Relaxed structures: KYTe2

In KYTe2, every K atom was replaced by Rb, Cs or Tl. Each began in the structure of KYTe2, and the atoms and the lattice relaxed within its symmetry.

KYTe2 (R-3m), relaxed in PBEsol (Quantum ESPRESSO):
{"group": "R-3m", "cell": {"a": 4.414, "c": 24.292}, "sites": [["K", "3b", 0, 0, 0.5], ["Te", "6c", 0, 0, 0.2631], ["Y", "3a", 0, 0, 0]]}

KYTe2 (R-3m), relaxed in LDA (VASP):
{"group": "R-3m", "cell": {"a": 4.374, "c": 23.88}, "sites": [["K", "3b", 0, 0, 0.5], ["Te", "6c", 0, 0, 0.2621], ["Y", "3a", 0, 0, 0]]}

RbYTe2 (R-3m), relaxed in LDA (VASP):
{"group": "R-3m", "cell": {"a": 4.399, "c": 24.839}, "sites": [["Rb", "3b", 0, 0, 0.5], ["Te", "6c", 0, 0, 0.2654], ["Y", "3a", 0, 0, 0]]}

CsYTe2 (R-3m), relaxed in LDA (VASP):
{"group": "R-3m", "cell": {"a": 4.416, "c": 26.015}, "sites": [["Cs", "3b", 0, 0, 0.5], ["Te", "6c", 0, 0, 0.2688], ["Y", "3a", 0, 0, 0]]}

TlYTe2 (R-3m), held on the lattice of KYTe2, relaxed in PBEsol (Quantum ESPRESSO):
{"group": "R-3m", "cell": {"a": 4.414, "c": 24.293}, "sites": [["Te", "6c", 0, 0, 0.2616], ["Tl", "3b", 0, 0, 0.5], ["Y", "3a", 0, 0, 0]]}

TlYTe2 (R-3m), held on the lattice of KYTe2, relaxed in LDA (VASP):
{"group": "R-3m", "cell": {"a": 4.374, "c": 23.88}, "sites": [["Te", "6c", 0, 0, 0.2607], ["Tl", "3b", 0, 0, 0.5], ["Y", "3a", 0, 0, 0]]}
